Relaxed structures: SrCaS2O8

In SrCaS2O8, every Ca atom was replaced by Mg, Zn, Cd or Pb. Each began in the structure of SrCaS2O8, and the atoms and the lattice relaxed within its symmetry.

SrCaS2O8 (P-3m1), relaxed in r2SCAN+rVV10:
{"group": "P-3m1", "cell": {"a": 5.255, "c": 7.329}, "sites": [["Ca", "1b", 0, 0, 0.5], ["O", "2d", "1/3", "2/3", 0.0117], ["O", "6i", 0.1802, 0.3605, 0.2804], ["S", "2d", "1/3", "2/3", 0.2123], ["Sr", "1a", 0, 0, 0]]}

SrMgS2O8 (P-3m1), relaxed in HSE06:
{"group": "P-3m1", "cell": {"a": 5.12, "c": 7.023}, "sites": [["Mg", "1b", 0, 0, 0.5], ["O", "2d", "1/3", "2/3", 0.0345], ["O", "6i", 0.1764, 0.3528, 0.3105], ["S", "2d", "1/3", "2/3", 0.2435], ["Sr", "1a", 0, 0, 0]]}

SrMgS2O8 (P-3m1), relaxed in PBEsol:
{"group": "P-3m1", "cell": {"a": 5.116, "c": 6.96}, "sites": [["Mg", "1b", 0, 0, 0.5], ["O", "2d", "1/3", "2/3", 0.0261], ["O", "6i", 0.1749, 0.3499, 0.3075], ["S", "2d", "1/3", "2/3", 0.2388], ["Sr", "1a", 0, 0, 0]]}

SrMgS2O8 (P-3m1), relaxed in r2SCAN:
{"group": "P-3m1", "cell": {"a": 5.117, "c": 6.958}, "sites": [["Mg", "1b", 0, 0, 0.5], ["O", "2d", "1/3", "2/3", 0.0292], ["O", "6i", 0.1758, 0.3517, 0.3094], ["S", "2d", "1/3", "2/3", 0.241], ["Sr", "1a", 0, 0, 0]]}

SrMgS2O8 (P-3m1), relaxed in r2SCAN+rVV10:
{"group": "P-3m1", "cell": {"a": 5.101, "c": 6.897}, "sites": [["Mg", "1b", 0, 0, 0.5], ["O", "2d", "1/3", "2/3", 0.0257], ["O", "6i", 0.1755, 0.3511, 0.3087], ["S", "2d", "1/3", "2/3", 0.2394], ["Sr", "1a", 0, 0, 0]]}

SrZnS2O8 (P-3m1), unstable to distortion according to a learned potential, relaxed in HSE06:
{"group": "P-3m1", "cell": {"a": 5.127, "c": 7.077}, "sites": [["O", "2d", "1/3", "2/3", 0.0335], ["O", "6i", 0.1762, 0.3523, 0.3065], ["S", "2d", "1/3", "2/3", 0.2409], ["Sr", "1a", 0, 0, 0], ["Zn", "1b", 0, 0, 0.5]]}

SrZnS2O8 (P-3m1), unstable to distortion according to a learned potential, relaxed in PBEsol:
{"group": "P-3m1", "cell": {"a": 5.113, "c": 6.999}, "sites": [["O", "2d", "1/3", "2/3", 0.0263], ["O", "6i", 0.1742, 0.3483, 0.3048], ["S", "2d", "1/3", "2/3", 0.2379], ["Sr", "1a", 0, 0, 0], ["Zn", "1b", 0, 0, 0.5]]}

SrZnS2O8 (P-3m1), unstable to distortion according to a learned potential, relaxed in r2SCAN:
{"group": "P-3m1", "cell": {"a": 5.12, "c": 6.999}, "sites": [["O", "2d", "1/3", "2/3", 0.0287], ["O", "6i", 0.1754, 0.3508, 0.3063], ["S", "2d", "1/3", "2/3", 0.2393], ["Sr", "1a", 0, 0, 0], ["Zn", "1b", 0, 0, 0.5]]}

SrZnS2O8 (P-3m1), unstable to distortion according to a learned potential, relaxed in r2SCAN+rVV10:
{"group": "P-3m1", "cell": {"a": 5.105, "c": 6.937}, "sites": [["O", "2d", "1/3", "2/3", 0.025], ["O", "6i", 0.1751, 0.3503, 0.3055], ["S", "2d", "1/3", "2/3", 0.2376], ["Sr", "1a", 0, 0, 0], ["Zn", "1b", 0, 0, 0.5]]}

SrCdS2O8 (P-3m1), relaxed in PBEsol:
{"group": "P-3m1", "cell": {"a": 5.212, "c": 7.345}, "sites": [["Cd", "1b", 0, 0, 0.5], ["O", "2d", "1/3", "2/3", 0.0173], ["O", "6i", 0.1772, 0.3543, 0.2836], ["S", "2d", "1/3", "2/3", 0.2185], ["Sr", "1a", 0, 0, 0]]}

SrCdS2O8 (P-3m1), relaxed in r2SCAN:
{"group": "P-3m1", "cell": {"a": 5.225, "c": 7.351}, "sites": [["Cd", "1b", 0, 0, 0.5], ["O", "2d", "1/3", "2/3", 0.019], ["O", "6i", 0.1786, 0.3572, 0.2844], ["S", "2d", "1/3", "2/3", 0.2191], ["Sr", "1a", 0, 0, 0]]}

SrCdS2O8 (P-3m1), relaxed in r2SCAN+rVV10:
{"group": "P-3m1", "cell": {"a": 5.204, "c": 7.3}, "sites": [["Cd", "1b", 0, 0, 0.5], ["O", "2d", "1/3", "2/3", 0.016], ["O", "6i", 0.1781, 0.3563, 0.2835], ["S", "2d", "1/3", "2/3", 0.2175], ["Sr", "1a", 0, 0, 0]]}

SrPbS2O8 (P-3m1), unstable to distortion according to a learned potential, relaxed in PBEsol:
{"group": "P-3m1", "cell": {"a": 5.329, "c": 7.782}, "sites": [["O", "2d", "1/3", "2/3", 0.0069], ["O", "6i", 0.1807, 0.3615, 0.2605], ["Pb", "1b", 0, 0, 0.5], ["S", "2d", "1/3", "2/3", 0.1964], ["Sr", "1a", 0, 0, 0]]}

SrPbS2O8 (P-3m1), unstable to distortion according to a learned potential, relaxed in r2SCAN:
{"group": "P-3m1", "cell": {"a": 5.334, "c": 7.82}, "sites": [["O", "2d", "1/3", "2/3", 0.0089], ["O", "6i", 0.1818, 0.3637, 0.2603], ["Pb", "1b", 0, 0, 0.5], ["S", "2d", "1/3", "2/3", 0.1967], ["Sr", "1a", 0, 0, 0]]}

SrPbS2O8 (P-3m1), unstable to distortion according to a learned potential, relaxed in r2SCAN+rVV10:
{"group": "P-3m1", "cell": {"a": 5.304, "c": 7.784}, "sites": [["O", "2d", "1/3", "2/3", 0.0067], ["O", "6i", 0.1811, 0.3623, 0.2594], ["Pb", "1b", 0, 0, 0.5], ["S", "2d", "1/3", "2/3", 0.1954], ["Sr", "1a", 0, 0, 0]]}

SrPbS2O8 (P-3m1), held on the lattice of SrCaS2O8, relaxed in HSE06:
{"group": "P-3m1", "cell": {"a": 5.287, "c": 7.427}, "sites": [["O", "2d", "1/3", "2/3", 0.9948], ["O", "6i", 0.1823, 0.3645, 0.2586], ["Pb", "1b", 0, 0, 0.5], ["S", "2d", "1/3", "2/3", 0.1909], ["Sr", "1a", 0, 0, 0]]}

SrPbS2O8 (P-3m1), held on the lattice of SrCaS2O8, relaxed in PBEsol:
{"group": "P-3m1", "cell": {"a": 5.265, "c": 7.355}, "sites": [["O", "2d", "1/3", "2/3", 0.9885], ["O", "6i", 0.1804, 0.3608, 0.2578], ["Pb", "1b", 0, 0, 0.5], ["S", "2d", "1/3", "2/3", 0.1885], ["Sr", "1a", 0, 0, 0]]}

SrPbS2O8 (P-3m1), held on the lattice of SrCaS2O8, relaxed in r2SCAN:
{"group": "P-3m1", "cell": {"a": 5.276, "c": 7.378}, "sites": [["O", "2d", "1/3", "2/3", 0.9906], ["O", "6i", 0.1816, 0.3631, 0.2578], ["Pb", "1b", 0, 0, 0.5], ["S", "2d", "1/3", "2/3", 0.189], ["Sr", "1a", 0, 0, 0]]}

SrPbS2O8 (P-3m1), held on the lattice of SrCaS2O8, relaxed in r2SCAN+rVV10:
{"group": "P-3m1", "cell": {"a": 5.255, "c": 7.328}, "sites": [["O", "2d", "1/3", "2/3", 0.988], ["O", "6i", 0.1812, 0.3624, 0.2573], ["Pb", "1b", 0, 0, 0.5], ["S", "2d", "1/3", "2/3", 0.1878], ["Sr", "1a", 0, 0, 0]]}
